Crystal record: Mo6GeSi2 (P-62m)

Mo6GeSi2 was derived from Ti6GeSi2 (P-62m) by replacing Ti by Mo.

Method
PBEsol: plane-wave DFT (our DFT code), gave the structure
HSE06: hybrid DFT (our DFT code), relaxed for itself

Computing times, on virtual CPUs of a shared AMD EPYC server
Method | k-points | One run
PBEsol (our DFT code) | 6×6×9 | 36 s on 1 CPU
r2SCAN (our DFT code) | 6×6×9 | 66 s on 1 CPU
TM (VASP) | 6×6×9 | not given
HSE06 (our DFT code) | 6×6×9 | 58 s on 6 CPUs
HSEsol (our DFT code) | 6×6×9 | 70 s on 6 CPUs
One run is the wall time to compute the 9-atom cell from scratch, at fixed geometry with those k-points, plus any analysis of its bands, orbitals and charges, which differs between methods.

PBEsol: This metal's phonons change too much with the k-mesh or smearing to give. The resistivity is only the part that phonons cause in a perfect, ordered crystal, by the Boltzmann equation with harmonic phonons and no thermal expansion. In tests, half of 74 compounds measured 1.1 to 2 times r2SCAN's value, or 1.2 to 2.1 times PBEsol's, in part from their defects. A quarter measured more, carbides often several times as much, and a few about a third less than was computed. With a mean free path under about 3 nm a real metal's resistivity begins to saturate. That is left out, and may be why PBEsol puts titanium's and vanadium's about 25% high. The mean over directions is the inverse of the mean conductivity, and is near a polycrystal's value. HSE06 tends to make a metal's bands too wide and its moments too large, so a GGA is often nearer to measurement.

Properties
Property | Method and value
Formation energy (eV/atom) | PBEsol gives −0.199, HSE06 gives −0.142
Volume per atom (Å³) | PBEsol gives 14.59, HSE06 gives 14.60
Resistivity from phonons at 300 K (mean over directions), in μΩ cm | PBEsol gives 94.7
Bulk modulus (GPa) | PBEsol gives 250

It has no band gap in PBEsol, and the states at the Fermi level are mainly Mo d. It has none in HSE06 or HSEsol either.

Stability
At 0 K, PBEsol finds no imaginary vibration in a supercell of 144 atoms, though r2SCAN in our DFT code finds an imaginary vibration in a supercell of 144 atoms, which may only come from too few k-points.

Structure
The crystal is hexagonal (P-62m). Its primitive cell in fractional coordinates:
a, b, c = 6.964, 6.964, 3.126 Å; α, β, γ = 90°, 90°, 120°
Si 0.3333 0.6667 0.5
Si 0.6667 0.3333 0.5
Mo 0.3937 0 0
Mo 0.6063 0.6063 0
Mo 0 0.3937 0
Mo 0.7234 0 0.5
Mo 0.2766 0.2766 0.5
Mo 0 0.7234 0.5
Ge 0 0 0